Relaxed structures: FeNiSi4

Films of FeNiSi4 with (11-20) faces were cut to different thicknesses. Each has the bulk's composition, and bare surfaces. Indices refer to the conventional cell of the ordered crystal (R-3m). On the cubic axes of the simpler crystal in which Fe and Ni aren't told apart, (11-20) is of the type {110}. The in-plane lattice was held at the bulk's, and all atoms relaxed.

FeNiSi4 (R-3m), relaxed in PBE (GPAW):
{"group": "R-3m", "cell": {"a": 3.816, "c": 18.792}, "sites": [["Fe", "3b", 0, 0, 0.5], ["Ni", "3a", 0, 0, 0], ["Si", "6c", 0, 0, 0.1268], ["Si", "6c", 0, 0, 0.3771]]}

The (11-20) surface of FeNiSi4 (R-3m), 3.8 Å film, relaxed in PBE (GPAW) (doubtful):
12
Lattice="6.6406 0.0019 0 -2.1945 6.2343 0 0 0 14.9043" pbc="T T F"
Fe 3.32 0.001 6.415
Ni -1.097 3.117 6.4
Si 5.592 0.733 6.552
Si 3.304 2.345 6.634
Si 1.142 3.891 6.634
Si -1.146 5.504 6.552
Si 2.24 0.774 8.27
Si 2.207 5.462 8.27
Si -0.048 2.387 8.353
Si 4.494 3.85 8.353
Ni 0 0 8.504
Fe 2.223 3.118 8.489

The (11-20) surface of FeNiSi4 (R-3m), 5.7 Å film, relaxed in PBE (GPAW) (doubtful):
18
Lattice="6.6406 0.0019 0 -2.1945 6.2343 0 0 0 16.8087" pbc="T T F"
Fe 3.32 0.001 6.447
Si 5.528 0.735 6.49
Ni -1.097 3.117 6.529
Si -1.082 5.501 6.49
Si 3.333 2.287 6.596
Si 1.113 3.949 6.596
Ni 0 0 8.404
Si 2.267 0.734 8.404
Si 0.023 2.314 8.404
Fe 2.223 3.118 8.404
Si 4.423 3.922 8.404
Si 2.179 5.502 8.404
Si 3.333 2.287 10.213
Si 1.113 3.949 10.213
Si 5.528 0.735 10.319
Ni -1.097 3.117 10.28
Si -1.082 5.501 10.319
Fe 3.32 0.001 10.362

The (11-20) surface of FeNiSi4 (R-3m), 7.6 Å film, relaxed in PBE (GPAW) (doubtful):
24
Lattice="6.6406 0.0019 0 -2.1945 6.2343 0 0 0 18.713" pbc="T T F"
Fe 3.32 0.001 6.397
Si 5.573 0.716 6.495
Ni -1.097 3.117 6.462
Si -1.127 5.52 6.495
Si 3.322 2.296 6.578
Si 1.124 3.94 6.578
Si 2.268 0.751 8.34
Si 0.033 2.333 8.343
Si 4.413 3.903 8.343
Si 2.178 5.485 8.34
Fe 2.223 3.118 8.419
Ni 0 0 8.499
Ni -1.097 3.117 10.214
Fe 3.32 0.001 10.294
Si 5.51 0.786 10.37
Si 3.275 2.368 10.373
Si 1.171 3.868 10.373
Si -1.064 5.45 10.37
Si 2.221 0.823 12.135
Si 2.225 5.413 12.135
Si -0.029 2.403 12.218
Si 4.475 3.833 12.218
Ni 0 0 12.251
Fe 2.223 3.118 12.316
